Crystal record: Hf3Mn2Ag (P4/mmm)

The starting structure is a calculated one from the Alexandria database (agm005780719).

VASP relaxed the cell in r2SCAN, with PBE PAW potentials (Mn_pv, Ag, Hf_pv), a 500 eV cutoff, Gaussian smearing of 0.1 eV. A copy was also relaxed with the hybrid HSE06 (our DFT code) and PBEsol (VASP).

Computing times, on virtual CPUs of a shared Intel Xeon server
Method | k-points | One run
r2SCAN (VASP) | 13×13×4 | not given
PBEsol (VASP) | 13×13×4 | not given
OFR2 (VASP) | 13×13×4 | not given
r2SCAN+rVV10 (our DFT code) | 13×13×4 | 71 s on 1 CPU
HSE06 (our DFT code) | 11×11×3 | 80 s on 6 CPUs
HSEsol (our DFT code) | 11×11×3 | 69 s on 6 CPUs
PBEsol+DMFT (w2dynamics) | 14×14×4 | not given
One run is the wall time to compute the 6-atom cell from scratch, at fixed geometry with those k-points, plus any analysis of its bands, orbitals and charges, which differs between methods. DMFT's k-points and times are for primitive cells, which can have fewer atoms, and one run covers its bands and all the iterations of its loop.

The properties listed below are for a state with no moment on Mn. The formation energy's elemental references include antiferromagnetic fcc Mn. Optical values are for the mean permittivity over polarisations, from direct transitions, broadened by 0.1 eV or more, and lack excitons, local fields and phonons. They have a k-mesh of their own (24×24×8), which can leave them a few per cent off. Free electrons have Gaussian fillings of 0.2 eV here, and an assumed damping of 0.1 eV. In tests on known metals, the reflectance of orange or red light was typically 5 points off, but up to 30 in coloured ones such as copper and gold. In tests on known crystals, the index and extinction at 193 nm were typically 0.1 off, and at times 0.6. HSE06 tends to make a metal's bands too wide and its moments too large, so a GGA is often nearer to measurement.

data_Hf3Mn2Ag
_symmetry_space_group_name_H-M 'P4/mmm'
_symmetry_Int_Tables_number 123
_cell_length_a 3.158
_cell_length_b 3.158
_cell_length_c 10.173
_cell_angle_alpha 90
_cell_angle_beta 90
_cell_angle_gamma 90
loop_
_atom_site_label
_atom_site_fract_x
_atom_site_fract_y
_atom_site_fract_z
Mn1 0.5 0.5 0.1605
Ag1 0.5 0.5 0.5
Hf1 0 0 0
Hf2 0 0 0.3008

Property | r2SCAN | HSE06 | PBEsol
Formation energy (eV/atom) | −0.041 | 0.321 | −0.171
Volume per atom (Å³) | 16.90 | 17.22 | 16.48
Reflectance at 589 nm (%) | 50.0 | n/a | 55.5
Refractive index at 589 nm | 3.98 | n/a | 3.98
Extinction coefficient at 193 nm | 2.61 | n/a | 2.42
Bulk modulus (GPa) | n/a | 138 | n/a

It has no band gap in r2SCAN. It has none in HSE06 or HSEsol either. In GPAW, PBEsol gives an extinction coefficient at 193 nm of 2.16 (while in VASP it gives 2.42). Dynamical mean-field theory (PBEsol+DMFT in w2dynamics; U = 6 eV and J = 0.76 eV on Mn d) describes the paramagnet at 600 K. Such results depend on U and J. The paramagnet is a Fermi liquid. It has a mass enhancement of 1.3 and no large unscreened d moment.

At 0 K, LDA in our DFT code finds no imaginary vibration at the zone centre.